Crystal record: HfZrSiO6 (P3m1)

This crystal was built from HfZrTiO6 (P3m1; itself made from HfO2 by substitution) by replacing Ti by Si.

Structure relaxed by PBE in the program GPAW. Relaxed separately: the machine-learned potential MACE-MPA-0.

Computing times, on virtual CPUs of a shared server
Method | k-points | One run
PBE (GPAW) | 10×10×4 | 2.9 min on 2 CPUs
MACE-MPA-0 | n/a | under 1 s on 1 CPU
One run is the wall time to compute the 9-atom cell from scratch, at fixed geometry with those k-points, plus any analysis of its bands, orbitals and charges, which differs between methods.

A machine-learned potential finds that this structure, once disturbed, distorts and gains at least 328 meV per atom.

The crystal is trigonal (P3m1). Its primitive cell in extended XYZ format, in Å:
9
Lattice="3.5864 0 0 -1.7932 3.1059 0 0 0 8.1929" pbc="T T T"
O 0 0 5.952
O 1.793 1.035 7.236
O 1.793 1.035 3.679
O 0 2.071 4.983
O 0 2.071 0.586
O 0 0 2.166
Si 1.793 1.035 5.457
Zr 0 0 8.021
Hf 0 2.071 2.884

Hf has 8 O at 2.10 to 2.30 Å; Zr has 8 O at 2.07 to 2.34 Å; Si has 8 O at 1.78 to 2.13 Å.

Method | Band gap (eV) | Formation energy (eV/atom) | Volume per atom (Å³)
PBE | 2.48 | −2.716 | 10.14
MACE-MPA-0 | n/a | −2.961 | 10.10

In PBE the gap is direct; the valence edge is mainly O p.

At 0 K, MACE-MPA-0 finds it unstable, with imaginary vibration at the zone centre (down to 280i cm⁻¹).